Relaxed structures: Pt6NiZn2

One point defect at a time was put into Pt6NiZn2: Pt vacancy (next to 2 Ni, 8 Pt and 2 Zn); Pt vacancy (next to 1 Ni, 8 Pt and 3 Zn). The perfect cell has 27 atoms. Its lattice was held, and the atoms relaxed.

Pt6NiZn2 (Fmmm), relaxed in r2SCAN:
{"group": "Fmmm", "cell": {"a": 3.886, "b": 11.238, "c": 11.745}, "sites": [["Ni", "4a", 0, 0, 0], ["Pt", "8h", 0, 0.1588, 0.5], ["Pt", "16m", 0, 0.1584, 0.1665], ["Zn", "8i", 0, 0, 0.3373]]}

A neutral Pt vacancy (next to 2 Ni, 8 Pt and 2 Zn) in Pt6NiZn2 (Fmmm), 27-atom cell, spin-polarized, relaxed in r2SCAN:
{"group": "Fmm2", "cell": {"a": 11.658, "b": 11.745, "c": 11.238}, "sites": [["Ni", "4a", 0, 0, 0.3312], ["Ni", "8d", 0.1671, 0, 0.8358], ["Pt", "4a", 0, 0, 0.679], ["Pt", "8c", 0, 0.1642, 0.1692], ["Pt", "8c", 0, 0.1675, 0.4934], ["Pt", "8d", 0.1627, 0, 0.1676], ["Pt", "8d", 0.1674, 0, 0.4926], ["Pt", "16e", 0.1655, 0.1634, 0.9908], ["Pt", "16e", 0.1667, 0.1664, 0.6767], ["Zn", "8c", 0, 0.1576, 0.8396], ["Zn", "16e", 0.1643, 0.1629, 0.3326]]}

A neutral Pt vacancy (next to 2 Ni, 8 Pt and 2 Zn) in Pt6NiZn2 (Fmmm), 27-atom cell, spin-polarized, relaxed in PBEsol:
{"group": "Fmm2", "cell": {"a": 11.601, "b": 11.678, "c": 11.187}, "sites": [["Ni", "4a", 0, 0, 0.3308], ["Ni", "8d", 0.1691, 0, 0.8343], ["Pt", "4a", 0, 0, 0.6753], ["Pt", "8c", 0, 0.163, 0.1679], ["Pt", "8c", 0, 0.1687, 0.4932], ["Pt", "8d", 0.1646, 0, 0.1686], ["Pt", "8d", 0.1664, 0, 0.4934], ["Pt", "16e", 0.1658, 0.1672, 0.676], ["Pt", "16e", 0.1666, 0.1635, 0.9922], ["Zn", "8c", 0, 0.1518, 0.8417], ["Zn", "16e", 0.1643, 0.1628, 0.3325]]}

A neutral Pt vacancy (next to 1 Ni, 8 Pt and 3 Zn) in Pt6NiZn2 (Fmmm), 27-atom cell, relaxed in r2SCAN:
26
Lattice="5.829 5.6192 0 5.829 -5.6192 0 0 5.6192 -5.8723" pbc="T T T"
Pt 1.947 3.841 -5.867
Pt 9.711 3.841 -5.867
Ni 3.887 5.619 -5.866
Ni 7.771 5.619 -5.866
Pt 5.829 3.784 -5.847
Pt 1.903 7.399 -5.848
Pt 9.755 7.399 -5.848
Zn 3.943 0.046 -3.958
Zn 7.715 0.046 -3.958
Zn 5.829 5.611 -3.97
Pt 5.829 -1.749 -3.916
Pt 3.908 3.798 -3.917
Pt 7.75 3.798 -3.917
Pt 3.864 7.407 -3.919
Pt 7.793 7.407 -3.919
Pt 3.876 -1.786 -1.953
Pt 7.782 -1.786 -1.953
Pt 3.93 1.775 -1.987
Pt 7.728 1.775 -1.987
Pt 5.829 3.806 -1.984
Zn 1.951 0.005 -1.916
Zn 5.829 0.004 -1.907
Zn 9.707 0.005 -1.916
Pt 5.829 7.401 -1.947
Ni 5.829 -5.601 0
Pt 5.829 1.799 -0.007

A neutral Pt vacancy (next to 1 Ni, 8 Pt and 3 Zn) in Pt6NiZn2 (Fmmm), 27-atom cell, relaxed in PBEsol:
26
Lattice="5.8007 5.5936 0 5.8007 -5.5936 0 0 5.5936 -5.8391" pbc="T T T"
Pt 1.939 3.816 -5.832
Pt 5.801 3.762 -5.814
Pt 9.662 3.816 -5.832
Ni 3.87 5.592 -5.831
Ni 7.732 5.592 -5.831
Pt 1.899 7.376 -5.818
Pt 9.702 7.376 -5.818
Pt 5.801 -1.76 -3.895
Zn 3.929 0.047 -3.937
Zn 7.672 0.047 -3.937
Pt 3.891 3.772 -3.895
Pt 7.711 3.772 -3.895
Zn 5.801 5.586 -3.946
Pt 3.847 7.38 -3.898
Pt 7.755 7.38 -3.898
Pt 3.905 1.78 -1.97
Pt 7.696 1.78 -1.97
Pt 5.801 3.783 -1.969
Pt 3.859 -1.783 -1.942
Pt 7.743 -1.783 -1.942
Zn 1.943 0.004 -1.906
Zn 5.801 0.006 -1.9
Zn 9.659 0.004 -1.906
Pt 5.801 7.376 -1.935
Ni 5.801 -5.58 -0.007
Pt 5.801 1.798 -0.007
